Relaxed structures: Pb3SSe2

In Pb3SSe2, every Pb atom was replaced by Ge, Cd or Sn. Each began in the structure of Pb3SSe2, and the atoms and the lattice relaxed within its symmetry.

Sn3SSe2 (I4/mmm), held on the lattice of Pb3SSe2, relaxed in PBEsol (VASP):
{"group": "I4/mmm", "cell": {"a": 4.271, "c": 18.101}, "sites": [["S", "2a", 0, 0, 0], ["Se", "4e", 0, 0, 0.3338], ["Sn", "2b", 0, 0, 0.5], ["Sn", "4e", 0, 0, 0.162]]}
